Relaxed structures from a DFT study of interstitial P in Al2O3 (R-3c)

They can include metastable forms and reference structures, such as a clean host or a free molecule. Learned potentials proposed many of the starting structures, and made any amorphous part.

A periodic cell (Al32O48P, charge -3), relaxed in HSE06:
81
Lattice="-4.7595 -8.2436 0 -9.5189 0 0 -4.7595 -2.7479 -8.6638" pbc="T T T"
Al -14.287 -8.248 -8.365
Al -9.502 -8.226 -8.385
Al -11.896 -4.13 -8.391
Al -7.007 -4.049 -8.169
O -11.237 -10.518 -7.886
O -6.215 -5.756 -7.727
O -15.958 -8.42 -7.581
O -11.149 -8.203 -7.591
O -8.79 -6.749 -7.585
O -10.947 -5.466 -7.567
O -13.55 -4.231 -7.567
O -13.497 -9.569 -7.478
O -8.595 -9.619 -7.536
O -13.529 -6.738 -7.542
O -8.765 -4.197 -7.523
O -11.202 -2.66 -7.534
Al -4.875 -2.714 -6.78
Al -7.162 -6.96 -6.726
Al -11.892 -6.83 -6.713
Al -9.565 -2.713 -6.7
O -6.219 -3.895 -6.457
Al -11.941 -9.534 -6.44
Al -14.331 -5.543 -6.318
Al -9.573 -5.519 -6.261
Al -16.703 -9.663 -6.207
O -15.256 -7.103 -5.504
O -7.971 -5.716 -5.456
O -15.069 -9.767 -5.35
O -10.302 -9.756 -5.441
O -7.915 -8.19 -5.407
O -12.623 -8.129 -5.416
O -10.421 -6.909 -5.411
O -12.488 -5.622 -5.417
O -10.237 -4.018 -5.383
O -12.854 -2.773 -5.379
O -8.145 -2.626 -5.417
Al -7.284 -4.106 -5.003
Al -14.268 -8.282 -4.568
Al -9.529 -8.276 -4.575
Al -11.891 -4.107 -4.498
P -5.379 -4.81 -4.343
Al -11.859 -6.861 -4.097
Al -9.487 -2.733 -4.052
Al -7.114 -6.823 -4.011
Al -4.764 -2.725 -3.93
O -8.844 -6.983 -3.276
O -8.538 -4.133 -3.29
O -6.164 -8.278 -3.225
O -10.965 -8.24 -3.237
O -13.451 -7.05 -3.209
O -11.107 -5.39 -3.243
O -11.043 -2.792 -3.168
O -8.754 -1.266 -3.211
O -4.013 -1.231 -3.231
O -3.553 -3.936 -3.042
O -6.373 -2.71 -3.04
O -6.703 -5.907 -2.506
Al -9.489 -5.482 -2.392
Al -4.67 -5.504 -2.355
Al -2.356 -1.352 -2.325
Al -7.124 -1.32 -2.337
Al -7.097 -4.111 -1.998
Al -14.214 -8.262 -1.924
Al -9.517 -8.214 -1.932
Al -11.82 -4.053 -1.819
O -7.868 -8.28 -1.186
O -10.263 -6.765 -1.074
O -10.205 -4.228 -1.099
O -5.434 -4.21 -1.066
O -12.583 -8.365 -1.045
O -5.204 -6.783 -1.005
O -12.734 -5.456 -1.028
O -7.855 -2.634 -1.034
O -3.057 -2.546 -1.007
O -10.398 -1.333 -1.003
O -5.637 -1.313 -0.998
O -8.189 -5.387 -0.935
Al -7.013 -6.754 -0.714
Al -11.885 -6.867 -0.206
Al -9.499 -2.769 -0.238
Al -4.7 -2.707 -0.23

A periodic cell (Al32O48P, charge +5), relaxed in DD-RSH-CAM:
81
Lattice="-4.7595 -8.2436 0 -9.5189 0 0 -4.7595 -2.7479 -8.6638" pbc="T T T"
Al -9.573 -8.217 -8.417
Al -11.969 -4.192 -8.422
Al -7.191 -4.156 -8.411
O -8.851 -6.786 -7.558
O -11.006 -5.498 -7.565
O -8.823 -4.283 -7.558
O -13.539 -9.565 -7.544
O -8.505 -9.644 -7.495
O -15.895 -8.357 -7.535
O -11.231 -8.402 -7.537
O -13.614 -6.951 -7.546
O -6.224 -5.54 -7.543
O -13.591 -4.286 -7.543
O -6.486 -2.647 -7.548
O -11.25 -2.536 -7.48
Al -11.865 -6.859 -6.756
Al -7.236 -6.842 -6.775
Al -9.539 -2.867 -6.721
Al -4.842 -2.803 -6.719
Al -14.339 -8.273 -6.496
P -16.766 -9.704 -6.331
Al -11.884 -9.687 -6.213
Al -14.3 -5.454 -6.216
Al -9.561 -5.544 -6.242
O -15.223 -9.637 -5.552
O -7.838 -8.373 -5.559
O -12.714 -2.661 -5.517
O -10.259 -9.797 -5.397
O -12.86 -8.263 -5.41
O -15.133 -7.003 -5.414
O -10.512 -6.945 -5.414
O -12.657 -5.666 -5.419
O -7.86 -5.729 -5.398
O -10.267 -4.019 -5.403
O -5.488 -4.005 -5.382
O -8.151 -2.753 -5.401
Al -9.578 -8.319 -4.561
Al -7.164 -4.158 -4.563
Al -11.905 -4.149 -4.559
Al -14.299 -8.225 -4.16
Al -11.914 -6.868 -4.053
Al -7.149 -6.86 -4.003
Al -9.52 -2.851 -3.997
Al -4.858 -2.769 -3.985
O -11.041 -8.292 -3.265
O -8.818 -7.065 -3.334
O -11.198 -5.388 -3.281
O -6.388 -5.407 -3.259
O -8.59 -4.202 -3.278
O -3.84 -4.119 -3.278
O -11.188 -2.863 -3.263
O -6.269 -8.231 -3.164
O -6.485 -2.891 -3.22
O -8.872 -1.324 -3.176
O -4.074 -1.297 -3.24
O -13.531 -6.992 -3.139
Al -9.542 -5.567 -2.6
Al -4.761 -5.48 -2.382
Al -7.183 -1.407 -2.38
Al -2.428 -1.409 -2.378
Al -9.548 -8.316 -1.926
Al -11.924 -4.118 -1.927
Al -7.156 -4.145 -1.914
Al -14.326 -8.273 -1.709
O -10.3 -6.795 -1.169
O -8.049 -5.583 -1.165
O -12.832 -5.494 -1.051
O -5.512 -4.259 -1.073
O -10.26 -4.25 -1.132
O -3.139 -2.656 -1.07
O -12.664 -8.407 -1.015
O -7.921 -8.371 -1.046
O -5.47 -6.771 -0.981
O -7.927 -2.694 -1.04
O -10.506 -1.395 -1.021
O -5.746 -1.379 -1.04
Al -11.93 -6.897 -0.358
Al -7.13 -6.909 -0.246
Al -9.593 -2.767 -0.249
Al -4.796 -2.758 -0.248
Al -9.502 -5.54 -0.146

A periodic cell (Al32O48P, charge +4, net moment 1 μB), relaxed in DD-RSH-CAM:
81
Lattice="-4.7595 -8.2436 0 -9.5189 0 0 -4.7595 -2.7479 -8.6638" pbc="T T T"
Al -9.508 -8.251 -8.41
Al -14.263 -8.211 -8.41
Al -7.16 -4.106 -8.41
Al -11.896 -4.106 -7.823
O -13.358 -9.614 -7.605
O -15.916 -8.339 -7.556
O -11.175 -8.332 -7.604
O -8.792 -6.754 -7.556
O -6.222 -5.474 -7.557
O -6.398 -2.619 -7.605
O -8.603 -9.625 -7.546
O -13.525 -6.74 -7.546
O -10.941 -5.508 -7.508
O -13.587 -4.235 -7.507
O -8.802 -4.201 -7.545
O -11.161 -2.578 -7.507
Al -11.87 -6.878 -6.704
Al -7.137 -6.856 -6.734
Al -9.509 -2.7 -6.703
Al -4.791 -2.746 -6.703
Al -11.897 -9.603 -6.518
Al -16.664 -9.58 -6.198
Al -14.294 -5.501 -6.198
Al -9.492 -5.488 -6.198
O -15 -9.732 -5.396
O -7.864 -8.109 -5.399
O -15.209 -6.86 -5.398
O -10.454 -6.852 -5.396
O -12.616 -5.617 -5.391
O -7.857 -5.602 -5.399
O -10.232 -3.979 -5.391
O -5.476 -3.987 -5.396
O -12.841 -2.732 -5.391
O -10.385 -9.673 -5.327
O -12.593 -8.265 -5.326
O -7.951 -2.635 -5.326
Al -14.343 -8.223 -4.581
Al -9.477 -8.175 -4.581
Al -7.11 -4.171 -4.581
Al -11.896 -4.109 -4.509
Al -7.137 -6.856 -4.078
Al -7.137 -1.36 -4.102
Al -11.894 -6.767 -4.046
Al -9.594 -2.778 -4.047
Al -4.682 -2.78 -4.047
O -10.989 -8.2 -3.291
O -6.375 -2.846 -3.29
O -8.806 -1.276 -3.29
O -6.225 -8.242 -3.242
O -13.542 -7.002 -3.23
O -8.793 -6.952 -3.242
O -6.393 -5.372 -3.242
O -11.155 -5.339 -3.217
O -8.567 -4.088 -3.232
O -3.815 -4.134 -3.218
O -11.2 -2.85 -3.217
O -4.06 -1.235 -3.231
Al -9.515 -5.453 -2.391
Al -4.732 -5.499 -2.39
Al -2.404 -1.374 -2.391
Al -14.362 -8.22 -1.963
Al -9.465 -8.162 -1.964
Al -7.105 -4.189 -1.964
Al -11.897 -4.109 -1.875
P -7.137 -1.363 -1.696
O -7.869 -8.352 -1.093
O -10.258 -6.758 -1.077
O -5.477 -6.745 -1.093
O -12.82 -5.499 -1.052
O -8.065 -5.476 -1.093
O -10.23 -4.215 -1.052
O -5.49 -4.206 -1.076
O -3.12 -2.614 -1.052
O -10.424 -1.366 -1.076
O -12.633 -8.408 -1.013
O -7.809 -2.602 -1.018
O -5.729 -1.324 -1.016
Al -7.137 -6.857 -0.353
Al -11.857 -6.775 -0.164
Al -4.708 -2.809 -0.165
Al -9.606 -2.741 -0.164

A periodic cell (Al32O48P, charge +3), relaxed in DD-RSH-CAM:
81
Lattice="-4.7595 -8.2436 0 -9.5189 0 0 -4.7595 -2.7479 -8.6638" pbc="T T T"
Al -14.297 -8.27 -8.433
Al -11.88 -4.147 -8.433
Al -7.14 -4.115 -8.433
O -13.352 -9.634 -7.581
O -13.57 -6.77 -7.613
O -6.208 -5.495 -7.612
O -13.541 -4.264 -7.613
O -8.794 -4.251 -7.582
O -11.174 -2.645 -7.582
O -8.579 -9.638 -7.502
O -11.185 -8.383 -7.502
O -15.927 -8.347 -7.533
O -8.797 -6.751 -7.502
O -10.998 -5.52 -7.533
O -6.394 -2.662 -7.534
Al -9.519 -8.256 -6.889
Al -11.971 -6.897 -6.77
Al -7.115 -6.818 -6.77
Al -9.521 -2.763 -6.758
Al -4.715 -2.818 -6.77
Al -14.279 -5.509 -6.435
Al -16.615 -9.662 -6.251
Al -11.947 -9.654 -6.25
Al -9.516 -5.457 -6.251
O -10.196 -9.645 -5.481
O -7.986 -8.155 -5.482
O -10.38 -6.98 -5.482
O -15 -9.752 -5.421
O -12.615 -8.152 -5.446
O -15.157 -6.801 -5.351
O -12.722 -5.626 -5.35
O -7.88 -5.633 -5.446
O -10.247 -4.016 -5.421
O -8.073 -2.764 -5.422
O -12.825 -2.747 -5.447
O -5.442 -4.108 -5.349
Al -14.255 -8.313 -4.608
Al -11.866 -4.086 -4.608
Al -7.202 -4.131 -4.607
Al -9.521 -8.257 -4.35
Al -11.858 -6.948 -4.102
Al -7.216 -6.888 -4.102
Al -9.519 -2.762 -4.083
Al -4.726 -2.694 -4.101
Al -4.761 -5.509 -3.786
O -13.509 -7.114 -3.386
O -6.537 -5.374 -3.385
O -3.756 -4.041 -3.385
O -6.233 -8.241 -3.282
O -11.181 -5.418 -3.282
O -8.622 -4.131 -3.256
O -11.153 -2.855 -3.256
O -6.389 -2.869 -3.283
O -8.785 -1.299 -3.257
O -10.966 -8.272 -3.217
O -8.808 -6.998 -3.218
O -4.026 -1.258 -3.218
Al -9.544 -5.51 -2.401
Al -7.13 -1.41 -2.401
Al -2.369 -1.37 -2.401
Al -14.254 -8.308 -1.986
Al -11.87 -4.089 -1.985
Al -7.197 -4.133 -1.985
Al -9.52 -8.258 -1.79
P -4.76 -5.511 -1.55
O -12.635 -8.353 -1.086
O -8.043 -5.514 -1.087
O -10.255 -4.259 -1.11
O -7.86 -2.653 -1.11
O -3.125 -2.667 -1.086
O -10.447 -1.378 -1.11
O -7.844 -8.357 -1.049
O -10.275 -6.76 -1.049
O -5.445 -6.818 -1.002
O -12.805 -5.449 -1
O -5.552 -4.267 -1
O -5.682 -1.416 -1.05
Al -9.521 -2.763 -0.341
Al -11.924 -6.892 -0.179
Al -7.135 -6.859 -0.179
Al -4.743 -2.779 -0.179

A periodic cell (Al32O48P, charge +2, net moment 1 μB), relaxed in DD-RSH-CAM:
81
Lattice="-4.7595 -8.2436 0 -9.5189 0 0 -4.7595 -2.7479 -8.6638" pbc="T T T"
Al -14.268 -8.231 -8.42
Al -9.521 -8.237 -8.421
Al -7.141 -4.102 -8.421
O -13.346 -9.602 -7.587
O -15.928 -8.332 -7.581
O -11.169 -8.35 -7.586
O -8.779 -6.747 -7.581
O -6.221 -5.488 -7.581
Al -11.896 -4.108 -7.627
O -6.415 -2.615 -7.587
O -8.609 -9.593 -7.529
O -13.551 -6.762 -7.529
O -10.929 -5.535 -7.501
O -13.615 -4.233 -7.501
O -8.77 -4.212 -7.528
O -11.145 -2.556 -7.501
Al -11.88 -6.909 -6.712
Al -7.137 -6.857 -6.744
Al -9.479 -2.694 -6.712
Al -4.811 -2.723 -6.712
Al -11.897 -9.604 -6.37
Al -16.666 -9.57 -6.226
Al -14.3 -5.508 -6.226
Al -9.483 -5.491 -6.227
O -15.02 -9.718 -5.434
O -10.311 -9.712 -5.361
O -12.597 -8.181 -5.36
O -7.864 -8.103 -5.413
O -15.214 -6.862 -5.413
O -10.432 -6.843 -5.435
O -12.607 -5.582 -5.423
O -7.853 -5.606 -5.413
O -10.266 -3.99 -5.424
O -5.478 -4.01 -5.435
O -12.816 -2.756 -5.424
O -8.022 -2.68 -5.361
Al -14.329 -8.233 -4.604
Al -9.493 -8.184 -4.604
Al -7.108 -4.153 -4.604
Al -11.896 -4.108 -4.5
Al -7.137 -6.856 -4.082
Al -11.895 -6.782 -4.097
Al -9.582 -2.77 -4.097
Al -4.693 -2.773 -4.097
Al -7.137 -1.36 -3.536
O -10.908 -8.136 -3.364
O -6.36 -2.95 -3.364
O -8.903 -1.237 -3.364
O -13.549 -6.966 -3.266
O -8.594 -4.11 -3.266
O -4.027 -1.246 -3.266
O -6.237 -8.225 -3.247
O -8.772 -6.95 -3.247
O -6.402 -5.392 -3.247
O -11.164 -5.347 -3.238
O -3.817 -4.123 -3.239
O -11.188 -2.853 -3.238
Al -9.518 -5.474 -2.401
Al -4.749 -5.485 -2.401
Al -2.384 -1.367 -2.401
Al -14.342 -8.198 -1.973
Al -9.456 -8.19 -1.972
Al -7.132 -4.181 -1.973
Al -11.896 -4.108 -1.886
P -7.137 -1.361 -1.312
O -7.843 -8.347 -1.09
O -10.26 -6.764 -1.085
O -5.494 -6.724 -1.09
O -12.833 -5.47 -1.066
O -8.074 -5.499 -1.091
O -10.249 -4.24 -1.065
O -5.495 -4.2 -1.085
O -3.089 -2.618 -1.066
O -10.416 -1.364 -1.085
O -12.739 -8.198 -1.03
O -7.935 -2.794 -1.032
O -5.496 -1.335 -1.031
Al -7.137 -6.856 -0.291
Al -11.891 -6.785 -0.196
Al -9.582 -2.766 -0.196
Al -4.698 -2.775 -0.196

A periodic cell (Al32O48P, charge +1), relaxed in DD-RSH-CAM:
81
Lattice="-4.7595 -8.2436 0 -9.5189 0 0 -4.7595 -2.7479 -8.6638" pbc="T T T"
Al -14.273 -8.251 -8.432
Al -11.91 -4.133 -8.432
Al -7.138 -4.146 -8.432
O -13.367 -9.641 -7.589
Al -9.52 -8.258 -7.581
O -13.558 -6.761 -7.593
O -6.206 -5.509 -7.592
O -13.557 -4.258 -7.592
O -8.795 -4.234 -7.588
O -11.158 -2.653 -7.589
O -8.538 -9.701 -7.478
O -15.899 -8.368 -7.531
O -11.261 -8.386 -7.477
O -8.762 -6.685 -7.477
O -10.993 -5.484 -7.531
O -6.427 -2.676 -7.531
Al -9.52 -2.762 -6.752
Al -11.952 -6.859 -6.723
Al -7.093 -6.852 -6.724
Al -4.756 -2.819 -6.723
Al -14.28 -5.51 -6.335
Al -16.631 -9.654 -6.236
Al -11.934 -9.646 -6.236
Al -9.517 -5.475 -6.235
O -14.999 -9.762 -5.421
O -10.231 -9.72 -5.438
O -12.635 -8.158 -5.421
O -7.901 -8.144 -5.439
O -15.19 -6.857 -5.404
O -10.43 -6.913 -5.437
O -12.658 -5.626 -5.404
O -7.875 -5.613 -5.421
O -5.472 -4.051 -5.404
O -10.24 -4.009 -5.421
O -12.811 -2.763 -5.421
O -8.083 -2.763 -5.421
Al -14.275 -8.294 -4.606
Al -11.871 -4.115 -4.606
Al -7.174 -4.122 -4.606
Al -9.52 -8.259 -4.506
Al -11.853 -6.916 -4.118
Al -7.192 -6.908 -4.118
Al -9.52 -2.762 -4.09
Al -4.757 -2.705 -4.118
O -13.521 -7.082 -3.364
O -6.502 -5.38 -3.364
O -3.779 -4.067 -3.365
O -6.234 -8.284 -3.311
Al -4.761 -5.511 -3.261
O -11.141 -5.398 -3.31
O -8.607 -4.126 -3.253
O -11.158 -2.869 -3.253
O -6.427 -2.846 -3.311
O -8.795 -1.289 -3.253
O -10.965 -8.258 -3.25
O -8.798 -7.005 -3.249
O -4.038 -1.265 -3.25
Al -9.512 -5.517 -2.41
Al -7.138 -1.378 -2.41
Al -2.39 -1.391 -2.409
Al -14.295 -8.333 -1.962
Al -11.827 -4.111 -1.963
Al -7.197 -4.087 -1.963
Al -9.521 -8.259 -1.897
O -7.894 -8.416 -1.075
O -12.643 -8.346 -1.089
O -5.646 -7.045 -1.088
O -10.2 -6.773 -1.076
O -12.511 -5.509 -1.088
O -8.033 -5.511 -1.088
P -4.759 -5.509 -1.089
O -10.199 -4.25 -1.103
O -5.643 -3.978 -1.089
O -3.125 -2.677 -1.089
O -7.893 -2.608 -1.103
O -10.468 -1.432 -1.103
O -5.709 -1.346 -1.074
Al -9.519 -2.763 -0.281
Al -11.828 -6.909 -0.215
Al -7.197 -6.935 -0.215
Al -4.775 -2.687 -0.215

A periodic cell (Al32O48P, net moment 1 μB), relaxed in DD-RSH-CAM:
81
Lattice="-4.7595 -8.2436 0 -9.5189 0 0 -4.7595 -2.7479 -8.6638" pbc="T T T"
Al -14.252 -8.194 -8.451
Al -7.169 -4.098 -8.453
Al -9.532 -8.204 -8.436
Al -11.92 -4.069 -8.337
O -8.606 -9.57 -7.677
O -15.905 -8.184 -7.658
O -13.654 -4.198 -7.673
O -11.105 -2.505 -7.655
O -13.35 -9.582 -7.6
O -11.18 -8.331 -7.602
O -13.546 -6.722 -7.574
O -8.802 -6.706 -7.598
O -6.229 -5.44 -7.605
O -8.801 -4.211 -7.594
O -6.463 -2.606 -7.612
O -10.992 -5.464 -7.535
Al -7.143 -6.728 -6.751
Al -4.862 -2.677 -6.829
Al -11.897 -6.886 -6.717
Al -9.488 -2.728 -6.748
Al -16.43 -9.289 -6.425
Al -11.931 -9.606 -6.259
Al -9.493 -5.501 -6.265
Al -14.238 -5.463 -6.234
O -12.319 -3.698 -5.903
O -14.886 -9.683 -5.478
O -10.309 -9.657 -5.459
O -7.867 -7.977 -5.465
O -12.626 -8.198 -5.388
O -10.433 -6.87 -5.413
O -15.19 -6.847 -5.419
O -7.841 -5.559 -5.438
O -5.487 -3.991 -5.403
O -8.032 -2.747 -5.417
O -12.646 -5.849 -5.317
O -10.078 -4.073 -5.326
P -12.695 -2.39 -5.177
Al -14.273 -8.237 -4.566
Al -9.525 -8.228 -4.585
Al -7.146 -4.12 -4.58
Al -11.691 -4.49 -4.517
Al -11.936 -7.019 -4.061
Al -7.142 -6.85 -4.111
Al -9.483 -2.763 -4.082
Al -4.853 -2.835 -3.883
O -6.243 -8.263 -3.287
O -8.79 -6.97 -3.261
O -6.411 -5.378 -3.25
O -10.989 -8.278 -3.215
O -13.577 -7.038 -3.215
O -11.156 -5.506 -3.193
O -3.84 -4.213 -3.184
O -8.578 -4.129 -3.224
O -11.146 -2.917 -3.237
O -6.465 -2.864 -3.194
O -8.807 -1.279 -3.229
O -4.092 -1.216 -3.163
Al -9.496 -5.509 -2.396
Al -4.779 -5.54 -2.384
Al -2.396 -1.374 -2.409
Al -7.176 -1.375 -2.34
Al -14.308 -8.257 -1.932
Al -9.535 -8.236 -1.903
Al -11.922 -4.119 -1.903
Al -7.162 -4.115 -1.906
O -12.649 -8.358 -1.086
O -7.879 -8.34 -1.078
O -5.518 -6.758 -1.104
O -10.242 -6.735 -1.094
O -12.834 -5.491 -1.087
O -8.069 -5.487 -1.083
O -10.244 -4.217 -1.099
O -5.508 -4.22 -1.068
O -7.88 -2.63 -1.062
O -3.133 -2.623 -1.095
O -10.486 -1.365 -1.114
O -5.714 -1.361 -1.047
Al -11.921 -6.867 -0.311
Al -9.539 -2.718 -0.251
Al -7.154 -6.852 -0.243
Al -4.79 -2.723 -0.228

A periodic cell (Al32O48P, charge -1), relaxed in DD-RSH-CAM:
81
Lattice="-4.7595 -8.2436 0 -9.5189 0 0 -4.7595 -2.7479 -8.6638" pbc="T T T"
Al -7.18 -4.106 -8.466
Al -14.26 -8.179 -8.441
Al -9.544 -8.171 -8.447
Al -11.958 -4.029 -8.103
O -8.637 -9.516 -7.749
O -13.768 -4.172 -7.71
O -11.042 -2.439 -7.686
O -13.353 -9.561 -7.586
O -11.19 -8.323 -7.591
O -15.9 -8.186 -7.622
O -13.549 -6.703 -7.552
O -8.8 -6.7 -7.59
O -10.962 -5.515 -7.562
O -6.268 -5.456 -7.603
O -8.805 -4.201 -7.58
O -6.498 -2.595 -7.623
Al -4.887 -2.587 -6.883
Al -11.908 -6.883 -6.689
Al -7.162 -6.744 -6.744
Al -9.468 -2.714 -6.721
Al -16.394 -9.293 -6.353
Al -9.497 -5.493 -6.255
Al -11.94 -9.59 -6.245
Al -14.282 -5.458 -6.233
O -12.104 -3.927 -6.225
P -12.713 -2.635 -5.481
O -14.859 -9.666 -5.436
O -10.333 -9.655 -5.448
O -12.621 -8.178 -5.374
O -7.863 -8.021 -5.45
O -15.204 -6.858 -5.405
O -10.437 -6.865 -5.401
O -7.861 -5.585 -5.415
O -5.557 -4.058 -5.363
O -8.023 -2.733 -5.404
O -12.695 -5.839 -5.261
O -10.032 -4.048 -5.282
Al -9.519 -8.262 -4.588
Al -11.722 -4.401 -4.555
Al -7.17 -4.128 -4.553
Al -14.256 -8.219 -4.535
Al -7.14 -6.863 -4.099
Al -11.918 -6.984 -4.039
Al -4.826 -2.874 -3.998
Al -9.483 -2.744 -4.043
O -6.232 -8.263 -3.282
O -8.788 -6.988 -3.254
O -4.053 -1.269 -3.269
O -10.979 -8.272 -3.203
O -13.566 -7.039 -3.189
O -11.148 -5.459 -3.225
O -6.426 -5.399 -3.225
O -3.854 -4.196 -3.161
O -8.567 -4.132 -3.208
O -11.103 -2.902 -3.162
O -6.434 -2.869 -3.193
O -8.785 -1.27 -3.196
Al -9.505 -5.508 -2.393
Al -4.778 -5.531 -2.385
Al -2.392 -1.391 -2.442
Al -7.148 -1.386 -2.272
Al -14.293 -8.256 -1.905
Al -9.539 -8.238 -1.921
Al -11.92 -4.098 -1.915
Al -7.154 -4.107 -1.899
O -12.642 -8.355 -1.053
O -7.896 -8.336 -1.099
O -5.532 -6.75 -1.111
O -10.247 -6.713 -1.112
O -12.821 -5.47 -1.104
O -8.073 -5.479 -1.072
O -10.243 -4.217 -1.078
O -5.507 -4.226 -1.061
O -7.886 -2.647 -1.056
O -3.147 -2.614 -1.088
O -10.504 -1.355 -1.116
O -5.677 -1.357 -1.072
Al -11.926 -6.848 -0.299
Al -9.545 -2.703 -0.261
Al -7.165 -6.849 -0.248
Al -4.807 -2.709 -0.235

A periodic cell (Al32O48P, charge -2, net moment 1 μB), relaxed in DD-RSH-CAM:
81
Lattice="-4.7595 -8.2436 0 -9.5189 0 0 -4.7595 -2.7479 -8.6638" pbc="T T T"
Al -14.274 -8.271 -8.427
Al -9.488 -8.246 -8.422
Al -11.892 -4.135 -8.388
Al -6.986 -4.074 -8.088
O -11.149 -10.575 -7.822
O -6.15 -5.723 -7.661
O -13.4 -9.597 -7.56
O -15.932 -8.411 -7.578
O -11.144 -8.266 -7.604
O -13.468 -6.82 -7.592
O -8.776 -6.762 -7.577
O -10.933 -5.486 -7.566
O -13.547 -4.271 -7.567
O -11.18 -2.653 -7.554
O -8.588 -9.633 -7.539
O -8.758 -4.21 -7.513
Al -7.145 -6.951 -6.714
Al -11.822 -6.884 -6.724
Al -4.834 -2.775 -6.697
Al -9.556 -2.709 -6.709
Al -14.184 -5.738 -6.367
Al -11.896 -9.589 -6.345
Al -9.552 -5.519 -6.263
O -6.357 -3.8 -6.345
Al -16.69 -9.642 -6.219
O -15.231 -7.084 -5.463
O -15.062 -9.745 -5.37
O -10.266 -9.732 -5.397
O -7.894 -8.172 -5.39
O -12.61 -8.15 -5.405
O -10.406 -6.913 -5.417
O -12.477 -5.678 -5.437
O -7.96 -5.717 -5.42
O -10.247 -4.018 -5.389
O -12.78 -2.738 -5.375
O -8.204 -2.596 -5.386
Al -7.427 -4.092 -4.877
P -5.344 -4.561 -4.734
Al -9.512 -8.243 -4.558
Al -14.267 -8.287 -4.547
Al -11.903 -4.117 -4.525
Al -11.871 -6.871 -4.093
Al -7.123 -6.874 -4.015
Al -9.558 -2.698 -4.049
Al -4.766 -2.643 -3.913
O -8.819 -6.974 -3.252
O -8.572 -4.104 -3.304
O -6.188 -8.27 -3.198
O -10.968 -8.227 -3.223
O -13.511 -6.994 -3.242
O -11.128 -5.388 -3.249
O -11.115 -2.816 -3.167
O -8.79 -1.241 -3.199
O -4.009 -1.209 -3.19
O -3.657 -4.036 -3.059
O -6.382 -2.729 -3.046
O -6.533 -5.646 -2.844
Al -9.498 -5.477 -2.418
Al -4.741 -5.488 -2.407
Al -7.139 -1.323 -2.338
Al -2.362 -1.346 -2.266
Al -7.089 -4.1 -1.974
Al -14.262 -8.226 -1.898
Al -9.511 -8.211 -1.901
Al -11.86 -4.09 -1.838
O -12.609 -8.357 -1.054
O -7.873 -8.275 -1.135
O -10.257 -6.752 -1.068
O -5.358 -6.733 -1.059
O -10.206 -4.24 -1.103
O -5.437 -4.205 -1.062
O -12.763 -5.495 -1.03
O -8.12 -5.446 -1.049
O -7.866 -2.632 -1.043
O -3.062 -2.587 -1.007
O -10.413 -1.342 -1.002
O -5.653 -1.319 -0.998
Al -7.101 -6.799 -0.398
Al -9.506 -2.756 -0.265
Al -11.892 -6.876 -0.199
Al -4.701 -2.717 -0.227

A periodic cell (Al32O48P, charge -3), relaxed in DD-RSH-CAM:
81
Lattice="-4.7595 -8.2436 0 -9.5189 0 0 -4.7595 -2.7479 -8.6638" pbc="T T T"
Al -14.278 -8.262 -8.366
Al -9.513 -8.222 -8.393
Al -11.895 -4.127 -8.383
Al -7.001 -4.031 -8.156
O -11.272 -10.48 -7.936
O -6.194 -5.746 -7.687
O -15.959 -8.417 -7.578
O -11.128 -8.184 -7.554
O -8.786 -6.748 -7.591
O -10.943 -5.461 -7.559
O -13.55 -4.239 -7.557
O -8.601 -9.624 -7.546
O -13.515 -6.749 -7.539
O -8.763 -4.193 -7.52
O -11.209 -2.656 -7.525
O -13.526 -9.561 -7.439
Al -4.875 -2.703 -6.775
Al -7.164 -6.967 -6.722
Al -11.878 -6.83 -6.702
Al -9.575 -2.711 -6.678
Al -11.948 -9.52 -6.468
O -6.258 -3.824 -6.501
Al -14.306 -5.584 -6.335
Al -9.575 -5.522 -6.264
Al -16.701 -9.664 -6.205
O -10.298 -9.75 -5.458
O -15.272 -7.109 -5.472
O -7.972 -5.717 -5.469
O -7.921 -8.191 -5.412
O -12.623 -8.127 -5.41
O -10.416 -6.902 -5.401
O -12.473 -5.632 -5.405
O -10.237 -4.021 -5.379
O -12.834 -2.761 -5.369
O -8.164 -2.63 -5.404
O -15.074 -9.769 -5.336
Al -7.288 -4.11 -5.086
Al -14.266 -8.291 -4.564
Al -9.537 -8.278 -4.584
Al -11.886 -4.109 -4.496
P -5.374 -4.77 -4.393
Al -11.855 -6.863 -4.094
Al -7.129 -6.861 -4.008
Al -9.479 -2.737 -4.033
Al -4.753 -2.718 -3.909
O -8.846 -6.986 -3.277
O -8.553 -4.125 -3.25
O -6.162 -8.286 -3.212
O -10.965 -8.245 -3.231
O -13.452 -7.049 -3.216
O -11.102 -5.392 -3.237
O -11.039 -2.798 -3.153
O -8.751 -1.265 -3.195
O -4.018 -1.23 -3.235
O -3.544 -3.948 -3.044
O -6.35 -2.711 -3.002
O -6.699 -5.897 -2.543
Al -9.491 -5.481 -2.384
Al -4.675 -5.507 -2.382
Al -2.356 -1.362 -2.317
Al -7.119 -1.323 -2.326
Al -7.101 -4.102 -2.01
Al -14.204 -8.264 -1.923
Al -9.525 -8.214 -1.94
Al -11.82 -4.061 -1.815
O -7.877 -8.283 -1.228
O -10.265 -6.769 -1.068
O -10.208 -4.234 -1.078
O -5.433 -4.221 -1.069
O -12.58 -8.366 -1.042
O -5.208 -6.773 -1.036
O -12.736 -5.459 -1.03
O -7.858 -2.632 -1.02
O -3.057 -2.554 -1.008
O -10.4 -1.333 -0.993
O -5.637 -1.31 -0.989
O -8.184 -5.423 -0.939
Al -7.004 -6.779 -0.792
Al -11.888 -6.86 -0.2
Al -9.501 -2.771 -0.237
Al -4.698 -2.706 -0.229
